Relaxed structures: SbP

One point defect at a time was put into a sheet of strained SbP: P vacancy; Sb vacancy. The perfect cell has 32 atoms. Its lattice was held, and the atoms relaxed.

A sheet of SbP, under +4.5% of biaxial strain in its plane, relaxed in PBE (VASP):
32
Lattice="11.0612 7.7536 0 -11.0612 7.7536 0 0 0 15.5001" pbc="T T F"
P -2.056 2.908 6.557
P 3.475 2.908 6.557
P -3.475 4.846 6.557
P 2.056 4.846 6.557
P -7.587 6.784 6.557
P -2.056 6.784 6.557
P 3.475 6.784 6.557
P 9.005 6.784 6.557
P -9.005 8.723 6.557
P -3.475 8.723 6.557
P 2.056 8.723 6.557
P 7.587 8.723 6.557
P -2.056 10.661 6.557
P 3.475 10.661 6.557
P -3.475 12.6 6.557
P 2.056 12.6 6.557
Sb 1.049 0.969 8.943
Sb -1.049 2.908 8.943
Sb -4.482 4.846 8.943
Sb 1.049 4.846 8.943
Sb 6.58 4.846 8.943
Sb -6.58 6.784 8.943
Sb -1.049 6.784 8.943
Sb 4.482 6.784 8.943
Sb -4.482 8.723 8.943
Sb 1.049 8.723 8.943
Sb 6.58 8.723 8.943
Sb -6.58 10.661 8.943
Sb -1.049 10.661 8.943
Sb 4.482 10.661 8.943
Sb 1.049 12.6 8.943
Sb -1.049 14.538 8.943

A neutral Sb vacancy in a sheet of SbP, under +4.5% of biaxial strain in its plane, 32-atom cell, relaxed in PBE (VASP):
31
Lattice="11.0612 7.7536 0 -11.0612 7.7536 0 0 0 15.5001" pbc="T T F"
P -8.407 8.723 6.254
P -2.369 2.799 6.444
P 8.692 6.893 6.444
P 2.233 4.692 6.485
P -2.124 6.728 6.546
P 7.205 8.723 6.458
P -2.124 10.718 6.546
P 2.233 12.754 6.485
P -3.618 4.862 6.612
P 3.473 6.743 6.635
P 2.1 8.723 6.571
P 3.473 10.703 6.635
P -3.618 12.583 6.612
P 3.732 2.817 6.733
P -7.33 6.875 6.733
P -3.465 8.723 6.685
Sb -1.264 2.487 8.739
Sb 1.004 4.415 8.735
Sb 9.797 7.205 8.739
Sb 1.004 13.03 8.735
Sb -0.993 6.583 8.866
Sb 1.004 8.723 8.906
Sb 6.398 8.723 8.922
Sb -0.993 10.863 8.866
Sb 4.375 6.714 9.044
Sb 4.375 10.732 9.044
Sb -4.427 4.766 9.057
Sb 6.634 4.926 9.057
Sb -4.231 8.723 9.145
Sb -6.379 6.84 9.163
Sb -6.379 10.605 9.163
